Relaxed structures: RbCaH3

The amount of Y in RbCaH3 was varied, by putting it in place of one Ca atom in cells of 70, 40 and 20 atoms. In each cell the atoms and the lattice relaxed.

RbCaH3 (Pm-3m), relaxed in N12-SX (VASP):
{"group": "Pm-3m", "cell": {"a": 4.506}, "sites": [["Ca", "1b", 0.5, 0.5, 0.5], ["H", "3c", 0, 0.5, 0.5], ["Rb", "1a", 0, 0, 0]]}

Y substituting for Ca in RbCaH3 (Pm-3m), 7.14% Y, spin-polarized, relaxed in r2SCAN (our DFT code):
{"group": "R-3", "cell": {"a": 16.877, "c": 15.623}, "sites": [["Ca", "3b", 0, 0, 0.5], ["Ca", "18f", 0.0473, 0.809, 0.6666], ["Ca", "18f", 0.048, 0.8111, 0.1658], ["H", "18f", 0.0011, 0.5001, 0.7493], ["H", "18f", 0.0227, 0.4047, 0.0838], ["H", "18f", 0.0233, 0.908, 0.0808], ["H", "18f", 0.0239, 0.9048, 0.5835], ["H", "18f", 0.0249, 0.4056, 0.5837], ["H", "18f", 0.0706, 0.2134, 0.2492], ["H", "18f", 0.0716, 0.2137, 0.7509], ["Rb", "6c", 0, 0, 0.2549], ["Rb", "18f", 0.0474, 0.8094, 0.4167], ["Rb", "18f", 0.049, 0.8054, 0.915], ["Y", "3a", 0, 0, 0]]}

Y substituting for Ca in RbCaH3 (Pm-3m), 7.14% Y, spin-polarized, relaxed in PBEsol (our DFT code):
{"group": "R-3", "cell": {"a": 16.71, "c": 15.469}, "sites": [["Ca", "3b", 0, 0, 0.5], ["Ca", "18f", 0.0473, 0.809, 0.6665], ["Ca", "18f", 0.048, 0.8111, 0.1658], ["H", "18f", 0.0011, 0.5001, 0.7493], ["H", "18f", 0.0226, 0.4045, 0.0838], ["H", "18f", 0.0233, 0.9076, 0.081], ["H", "18f", 0.0238, 0.9048, 0.5836], ["H", "18f", 0.0248, 0.4057, 0.5836], ["H", "18f", 0.0706, 0.2134, 0.2492], ["H", "18f", 0.0717, 0.2138, 0.7509], ["Rb", "6c", 0, 0, 0.2552], ["Rb", "18f", 0.0474, 0.8094, 0.4167], ["Rb", "18f", 0.0491, 0.8054, 0.9149], ["Y", "3a", 0, 0, 0]]}

Y substituting for Ca in RbCaH3 (Pm-3m), 12.5% Y, spin-polarized, relaxed in r2SCAN (our DFT code):
{"group": "Pm-3m", "cell": {"a": 9.016}, "sites": [["Ca", "1b", 0.5, 0.5, 0.5], ["Ca", "3c", 0, 0.5, 0.5], ["Ca", "3d", 0, 0, 0.5], ["H", "6e", 0, 0, 0.2437], ["H", "6f", 0.2502, 0.5, 0.5], ["H", "12h", 0, 0.2494, 0.5], ["Rb", "8g", 0.2541, 0.2541, 0.2541], ["Y", "1a", 0, 0, 0]]}

Y substituting for Ca in RbCaH3 (Pm-3m), 12.5% Y, spin-polarized, relaxed in PBEsol (our DFT code):
{"group": "Pm-3m", "cell": {"a": 8.927}, "sites": [["Ca", "1b", 0.5, 0.5, 0.5], ["Ca", "3c", 0, 0.5, 0.5], ["Ca", "3d", 0, 0, 0.5], ["H", "6e", 0, 0, 0.2444], ["H", "6f", 0.2502, 0.5, 0.5], ["H", "12h", 0, 0.2494, 0.5], ["Rb", "8g", 0.2542, 0.2542, 0.2542], ["Y", "1a", 0, 0, 0]]}

Y substituting for Ca in RbCaH3 (Pm-3m), 12.5% Y, spin-polarized, relaxed in N12-SX (VASP):
{"group": "Pm-3m", "cell": {"a": 9.001}, "sites": [["Ca", "1b", 0.5, 0.5, 0.5], ["Ca", "3c", 0, 0.5, 0.5], ["Ca", "3d", 0, 0, 0.5], ["H", "6e", 0, 0, 0.2432], ["H", "6f", 0.2502, 0.5, 0.5], ["H", "12h", 0, 0.2492, 0.5], ["Rb", "8g", 0.2543, 0.2543, 0.2543], ["Y", "1a", 0, 0, 0]]}

Y substituting for Ca in RbCaH3 (Pm-3m), 25% Y, spin-polarized, relaxed in r2SCAN (our DFT code):
{"group": "Im-3m", "cell": {"a": 8.997}, "sites": [["Ca", "6b", 0, 0, 0.5], ["H", "12d", 0, 0.25, 0.5], ["H", "12e", 0, 0, 0.2445], ["Rb", "8c", 0.25, 0.25, 0.25], ["Y", "2a", 0, 0, 0]]}

Y substituting for Ca in RbCaH3 (Pm-3m), 25% Y, spin-polarized, relaxed in PBEsol (our DFT code):
{"group": "Im-3m", "cell": {"a": 8.906}, "sites": [["Ca", "6b", 0, 0, 0.5], ["H", "12d", 0, 0.25, 0.5], ["H", "12e", 0, 0, 0.2451], ["Rb", "8c", 0.25, 0.25, 0.25], ["Y", "2a", 0, 0, 0]]}

Y substituting for Ca in RbCaH3 (Pm-3m), 25% Y, spin-polarized, relaxed in N12-SX (VASP):
{"group": "Im-3m", "cell": {"a": 8.986}, "sites": [["Ca", "6b", 0, 0, 0.5], ["H", "12d", 0, 0.25, 0.5], ["H", "12e", 0, 0, 0.2437], ["Rb", "8c", 0.25, 0.25, 0.25], ["Y", "2a", 0, 0, 0]]}
